Relaxed structures: Pd3Nb2S8

Biaxial strain was applied to Pd3Nb2S8 in the (001) plane. Positive strain is tensile. Indices refer to the conventional cell of the ordered crystal (Pbam). The atoms and the rest of the lattice relaxed, so that the only stress is the imposed one.

Pd3Nb2S8 (Pbam), -0.75% biaxial strain in the (001) plane, relaxed in PBE:
{"group": "Pbam", "cell": {"a": 10.708, "b": 14.798, "c": 3.486}, "sites": [["Nb", "4h", 0.1926, 0.1241, 0.5], ["Pd", "2a", 0, 0, 0], ["Pd", "4g", 0.1461, 0.7275, 0], ["S", "4g", 0.028, 0.1569, 0], ["S", "4g", 0.219, 0.0043, 0], ["S", "4h", 0.0794, 0.6302, 0.5], ["S", "4h", 0.2282, 0.287, 0.5]]}

Pd3Nb2S8 (Pbam), -1.5% biaxial strain in the (001) plane, relaxed in PBE:
{"group": "Pbam", "cell": {"a": 10.628, "b": 14.686, "c": 3.49}, "sites": [["Nb", "4h", 0.1969, 0.1221, 0.5], ["Pd", "2a", 0, 0, 0], ["Pd", "4g", 0.14, 0.7253, 0], ["S", "4g", 0.0324, 0.1574, 0], ["S", "4g", 0.2209, 0.0013, 0], ["S", "4h", 0.0734, 0.6271, 0.5], ["S", "4h", 0.2343, 0.2859, 0.5]]}

Pd3Nb2S8 (Pbam), -2.25% biaxial strain in the (001) plane, relaxed in PBE:
{"group": "Pbam", "cell": {"a": 10.547, "b": 14.574, "c": 3.495}, "sites": [["Nb", "4h", 0.201, 0.1202, 0.5], ["Pd", "2a", 0, 0, 0], ["Pd", "4g", 0.1342, 0.7232, 0], ["S", "4g", 0.0367, 0.1578, 0], ["S", "4g", 0.2227, 0.9983, 0], ["S", "4h", 0.0677, 0.6242, 0.5], ["S", "4h", 0.24, 0.2849, 0.5]]}

Pd3Nb2S8 (Pbam), -2.25% biaxial strain in the (001) plane, other dimensions held, relaxed in PBE:
{"group": "Pbam", "cell": {"a": 10.547, "b": 14.574, "c": 3.482}, "sites": [["Nb", "4h", 0.2013, 0.1201, 0.5], ["Pd", "2a", 0, 0, 0], ["Pd", "4g", 0.1337, 0.7231, 0], ["S", "4g", 0.0369, 0.1577, 0], ["S", "4g", 0.2227, 0.998, 0], ["S", "4h", 0.0671, 0.6238, 0.5], ["S", "4h", 0.2401, 0.2849, 0.5]]}
